Relaxed structures: AuCdSn2

One point defect at a time was put into AuCdSn2: Au-on-Cd antisite; Au-on-Sn antisite; H interstitial. The perfect cell has 36 atoms. Its lattice was held, and the atoms relaxed.

AuCdSn2 (P-3m1), relaxed in PBEsol (VASP):
{"group": "P-3m1", "cell": {"a": 4.489, "c": 5.608}, "sites": [["Au", "1a", 0, 0, 0], ["Cd", "1b", 0, 0, 0.5], ["Sn", "2d", "1/3", "2/3", 0.7908]]}

A neutral Au-on-Cd antisite in AuCdSn2 (P-3m1), 36-atom cell, relaxed in PBEsol (VASP):
{"group": "R-3m", "cell": {"a": 13.466, "c": 16.825}, "sites": [["Au", "3a", 0, 0, 0], ["Au", "3b", 0, 0, 0.5], ["Au", "6c", 0, 0, 0.1693], ["Au", "18g", 0, 0.3338, 0.5], ["Cd", "6c", 0, 0, 0.3343], ["Cd", "18f", 0, 0.3352, 0], ["Sn", "18h", 0.1075, 0.2151, 0.0908], ["Sn", "18h", 0.1102, 0.5551, 0.4304], ["Sn", "18h", 0.1108, 0.5554, 0.0984]]}

A neutral Au-on-Sn antisite in AuCdSn2 (P-3m1), 36-atom cell, relaxed in PBEsol (VASP):
{"group": "R3m", "cell": {"a": 13.466, "c": 16.825}, "sites": [["Au", "3a", 0, 0, 0.0611], ["Au", "9b", 0.2174, 0.4348, 0.7773], ["Au", "9b", 0.2213, 0.4426, 0.1112], ["Au", "9b", 0.2215, 0.443, 0.4462], ["Cd", "9b", 0.1813, 0.0907, 0.9494], ["Cd", "9b", 0.2146, 0.1073, 0.2774], ["Cd", "9b", 0.2216, 0.4432, 0.2774], ["Sn", "3a", 0, 0, 0.3833], ["Sn", "3a", 0, 0, 0.7084], ["Sn", "9b", 0.1067, 0.5534, 0.1834], ["Sn", "9b", 0.1085, 0.2169, 0.1739], ["Sn", "9b", 0.1111, 0.2221, 0.8446], ["Sn", "18c", 0.0005, 0.3337, 0.7041]]}

A neutral H interstitial in AuCdSn2 (P-3m1), 36-atom cell, relaxed in PBEsol (VASP):
37
Lattice="0 7.7744 5.6082 -6.7329 3.8872 -5.6082 -6.7329 -3.8872 5.6082" pbc="T T T"
H -7.818 1.992 -2.803
Cd -6.586 4.143 -2.804
Sn -11.187 1.331 -1.174
Sn -6.744 1.372 -1.155
Sn -2.222 1.37 -1.181
Sn -8.93 5.241 -1.174
Sn -6.725 9.136 -1.172
Sn -4.413 5.272 -1.11
Au -8.937 0.036 -0.01
Au -4.458 0.052 -0.001
Au -11.15 3.916 -0.013
Au -6.683 3.939 -0.01
Sn -8.925 2.631 1.172
Sn -4.435 2.648 1.181
Sn -6.72 6.526 1.174
Cd -8.951 0.039 2.796
Cd -4.415 0.028 2.788
Cd -11.192 3.94 2.804
Cd -2.223 3.929 2.812
Cd -6.693 3.951 2.796
Cd -9.065 7.624 2.804
Cd -4.502 7.852 2.82
Sn -6.676 1.333 4.402
Sn -4.481 5.232 4.427
Sn -8.956 5.178 4.498
Au -6.713 -3.818 5.618
Au -8.933 0.077 5.608
Au -6.717 3.916 5.608
Au -2.233 3.941 5.618
Au -11.233 3.964 5.621
Sn -6.694 -1.186 6.718
Sn -4.504 2.608 6.718
Sn -8.974 2.66 6.813
Sn -11.196 6.549 6.782
Sn -6.694 6.509 6.79
Sn -2.172 6.507 6.767
Cd -6.698 3.953 8.42
